Nb2SO3 (Pm)

This crystal was derived from NbSe2 (R3m) by replacing Se by O, then replacing 25% of the O by S in an ordered pattern.

How was it computed?
We optimised the atoms and lattice with plane-wave r2SCAN+D3(BJ) in our DFT code, keeping the symmetry. We then ran TM (VASP) on the result. For comparison we relaxed it with rVV10 (our DFT code) and the hybrid HSE06+D3(BJ) (our DFT code).

Computing times, on virtual CPUs of a shared AMD EPYC server
Method | k-points | One run
r2SCAN+D3(BJ) (our DFT code) | 19×12×11 | 2.2 min on 2 CPUs
rVV10 (our DFT code) | 19×12×11 | 2.9 min on 1 CPU
TM (VASP) | 19×12×11 | not given
r2SCAN (our DFT code) | 19×12×11 | 2.2 min on 1 CPU
HSE06+D3(BJ) (our DFT code) | 15×10×9 | 84 s on 12 CPUs
PBEsol+DMFT (w2dynamics) | 12×8×6 | not given
One run is the wall time to compute the 6-atom cell from scratch, at fixed geometry with those k-points, plus any analysis of its bands, orbitals and charges, which differs between methods. DMFT's k-points and times are for primitive cells, which can have fewer atoms, and one run covers its bands and all the iterations of its loop.

The formation energy's elemental references include the S8 molecule. HSE06+D3(BJ) (our DFT code): In tests on layered crystals, this functional made a layer's own lattice about 1% too small, and put the layers about 3% too close. TM is Tao and Mo's meta-GGA, which comes from an expansion of the density matrix. The density of states is a broadened average over interpolated bands, and can be 20% or more from the value at the Fermi level itself. The k-mesh alone changes the proportions of a cell here by 1.6%, so axial ratios and single lattice constants are uncertain by about that much.

Where are the atoms?
The crystal is monoclinic (Pm). Its primitive cell in POSCAR format:
Nb2SO3
1.0
1.5252 2.6417 0
1.5472 -0.8933 -5.5204
-4.5874 2.6485 0.0174
S O Nb
1 3 2
Direct
0.5 0.7174 0.7433
0 0.8023 0.2699
0 0.2262 0.4253
0.5 0.2056 0.8729
0 0.0261 0.0297
0.5 0.0082 0.4875

What does the calculation predict?
Method | Formation energy (eV/atom) | Volume per atom (Å³) | Density of states within 0.4 eV of E_F (states/eV per atom)
r2SCAN+D3(BJ) | −2.113 | 14.85 | 0.37
rVV10 | −2.054 | 15.19 | 0.52
TM | n/a | n/a | 0.46
HSE06+D3(BJ) | −1.954 | 14.08 | n/a

It has no band gap in r2SCAN+D3(BJ), and the states at the Fermi level are mainly Nb d. Dynamical mean-field theory (PBEsol+DMFT in w2dynamics; U = 3.1 eV and J = 0.48 eV on Nb d; a static U of 8 eV on O p and 3 eV on S p) describes the paramagnet at 600 K. Such results depend on U and J, and some true Mott insulators stay metals. The paramagnet is a Fermi liquid. It has a mass enhancement of 1.1 and no large unscreened d moment.

What is known of its stability?
At 0 K, r2SCAN+D3(BJ) finds it unstable, with imaginary vibration at the zone centre (down to 262i cm⁻¹).